Computed properties of Ni8SiGe7 (R3)

Ni8SiGe7 was derived from NiSi (P213) by replacing 87.5% of the Si by Ge in an ordered pattern.

VASP relaxed the cell in r2SCAN, with PBE PAW potentials (Si, Ni, Ge_d), a 500 eV cutoff, Gaussian smearing of 0.1 eV. A copy was also relaxed with PBEsol (VASP) and the machine-learned potential PET-OMat-S.

Computing times, on virtual CPUs of a shared Intel Xeon server
Method | k-points | One run
r2SCAN (VASP) | 7×7×7 | not given
r2SCAN (GPAW) | 7×7×7 | 31 min on 8 CPUs
PBEsol (VASP) | 7×7×7 | not given
OFR2 (VASP) | 7×7×7 | not given
PET-OMat-S | n/a | under 1 s on 1 CPU
PBEsol+DMFT (w2dynamics) | 6×6×6 | not given
One run is the wall time to compute the 16-atom cell from scratch, at fixed geometry with those k-points, plus any analysis of its bands, orbitals and charges, which differs between methods. DMFT's k-points and times are for primitive cells, which can have fewer atoms, and one run covers its bands and all the iterations of its loop.

The properties listed below are for a state with no moment on Ni. The density of states is a broadened average over interpolated bands, and can be 20% or more from the value at the Fermi level itself.

The crystal is trigonal, R3 (No. 146, hexagonal axes), with a = 6.596 Å, c = 15.993 Å. Its sites are Ge 9b (0.0613, 0.6269, 0.2344), 9b (0.2272, 0.2715, 0.0681), 3a (0, 0, 0.2939); Si 3a (0, 0, 0.7969); Ni 9b (0.2765, 0.0307, 0.1832), 9b (0.4365, 0.0803, 0.0213), 3a (0, 0, 0.9429), 3a (0, 0, 0.4451).

At 0 K, PET-OMat-S finds no imaginary vibration at the zone centre. Its r2SCAN energy of mixing from NiSi and NiGe in the P213 structure is +6 meV/atom.

Property | Method and value
Formation energy (eV/atom) | r2SCAN gives −0.130, PBEsol gives −0.266, PET-OMat-S gives −0.193
Volume per atom (Å³) | r2SCAN gives 12.55, PBEsol gives 12.48, PET-OMat-S gives 12.97
Bulk modulus (GPa) | PET-OMat-S gives 131
Density of states within 0.4 eV of E_F (states/eV per atom) | r2SCAN gives 0.43, PBEsol gives 0.46

It has no band gap in r2SCAN, and the states at the Fermi level are mainly Ni d. Dynamical mean-field theory (PBEsol+DMFT in w2dynamics; U = 8.5 eV and J = 0.93 eV on Ni d) describes the paramagnet at 600 K. Such results depend on U and J. The paramagnet is a Fermi liquid. It has a mass enhancement of 1.2 and no large unscreened d moment.